Crystal record: TaW2C3 (P-62c)

TaW2C3 was built from WN (P-6m2) by replacing 33.3% of the W by Ta in an ordered pattern, then replacing N by C.

How was it computed?
We optimised the atoms and lattice with plane-wave PBE in VASP, keeping the symmetry. For comparison we relaxed it with the machine-learned potential PET-OMat-S.

Computing times, on virtual CPUs of a shared server
Method | k-points | One run
PBE (VASP) | 7×7×5 | 99 s on 1 CPU
PET-OMat-S | n/a | under 1 s on 1 CPU
One run is the wall time to compute the 12-atom cell from scratch, at fixed geometry with those k-points, plus any analysis of its bands, orbitals and charges, which differs between methods.

The density of states is a broadened average over interpolated bands, and can be 20% or more from the value at the Fermi level itself. The formation energy's elemental references include diamond-cubic C.

Where are the atoms?
data_TaW2C3
_symmetry_space_group_name_H-M 'P-62c'
_symmetry_Int_Tables_number 190
_cell_length_a 5.134
_cell_length_b 5.134
_cell_length_c 5.719
_cell_angle_alpha 90
_cell_angle_beta 90
_cell_angle_gamma 120
loop_
_atom_site_label
_atom_site_fract_x
_atom_site_fract_y
_atom_site_fract_z
C1 0 0.671 0
Ta1 0.3333 0.6667 0.25
W1 0.6667 0.3333 0.25
W2 0 0 0.25

What does the calculation predict?
Formation energy (eV/atom): PBE gives −0.206, PET-OMat-S gives −0.230
Volume per atom (Å³): PBE gives 10.88, PET-OMat-S gives 10.86
Bulk modulus (GPa): PET-OMat-S gives 346
Density of states within 0.4 eV of E_F (states/eV per atom): PBE gives 0.42

It has no band gap in PBE.

What is known of its stability?
At 0 K, PET-OMat-S finds no imaginary vibration in a supercell of 48 atoms.